Computed properties of Sr2PtCu3As4 (P-4m2)

The starting structure is a calculated one from the Alexandria database (agm004516787).

How was it computed?
We optimised the atoms and lattice with plane-wave r2SCAN in our DFT code, keeping the symmetry. For comparison we relaxed it with PBEsol (our DFT code), the machine-learned potential PET-MAD-S 1.6 and rMS-RPBEl (VASP).

Computing times, on virtual CPUs of a shared AMD EPYC server
Method | k-points | One run
r2SCAN (our DFT code) | 7×7×3 | 62 s on 1 CPU
r2SCAN (VASP) | 7×7×3 | not given
PBEsol (our DFT code) | 7×7×3 | 40 s on 1 CPU
rSCAN (VASP) | 7×7×3 | not given
rMS-RPBEl (VASP) | 7×7×3 | not given
HSE06 (our DFT code) | 7×7×3 | 1.7 min on 6 CPUs
HSE12s (our DFT code) | 7×7×3 | 1.8 min on 6 CPUs
PET-MAD-S 1.6 | n/a | under 1 s on 1 CPU
One run is the wall time to compute the 10-atom cell from scratch, at fixed geometry with those k-points, plus any analysis of its bands, orbitals and charges, which differs between methods.

rMS-RPBEl is a regularised meta-GGA “made simple”, meant for molecules on metals. The density of states is a broadened average over interpolated bands, and can be 20% or more from the value at the Fermi level itself.

Where are the atoms?
Tetragonal, P-4m2 (No. 115), with a = 4.359 Å, c = 9.967 Å
Cu 1b (1/2, 1/2, 0), 2g (1/2, 0, 0.379)
As 1c (1/2, 1/2, 1/2), 1d (0, 0, 1/2), 2g (1/2, 0, 0.133)
Sr 2g (0, 1/2, 0.250)
Pt 1a (0, 0, 0)

What does the calculation predict?
Formation energy (eV/atom): r2SCAN gives −0.642, PBEsol gives −0.585, PET-MAD-S 1.6 gives −0.619, rMS-RPBEl gives −0.572
Density of states within 0.4 eV of E_F (states/eV per atom): r2SCAN gives 0.38, PBEsol gives 0.38, rMS-RPBEl gives 0.38

What is known of its stability?
At 0 K, PBEsol finds a vibration that is very soft or unstable, though the hybrid HSE06 in our DFT code finds no imaginary vibration at the zone centre.